Relaxed structures: SnWO5

Hydrostatic pressure was applied to SnWO5. The atoms and the lattice relaxed at each pressure.

SnWO5 (I4mm), at 3 GPa, relaxed in PBE (VASP):
{"group": "I4mm", "cell": {"a": 5.325, "c": 9.177}, "sites": [["O", "2a", 0, 0, 0.9922], ["O", "8c", 0.241, 0.241, 0.7502], ["Sn", "2a", 0, 0, 0.2103], ["W", "2a", 0, 0, 0.7968]]}

SnWO5 (I4mm), at 6 GPa, relaxed in PBE (VASP):
{"group": "I4mm", "cell": {"a": 5.314, "c": 8.965}, "sites": [["O", "2a", 0, 0, 0.9936], ["O", "8c", 0.2411, 0.2411, 0.7491], ["Sn", "2a", 0, 0, 0.2148], ["W", "2a", 0, 0, 0.7951]]}

SnWO5 (I4mm), at 12 GPa, relaxed in PBE (VASP):
{"group": "I4mm", "cell": {"a": 5.305, "c": 8.459}, "sites": [["O", "2a", 0, 0, 0.9976], ["O", "8c", 0.2411, 0.2411, 0.7456], ["Sn", "2a", 0, 0, 0.2293], ["W", "2a", 0, 0, 0.7908]]}
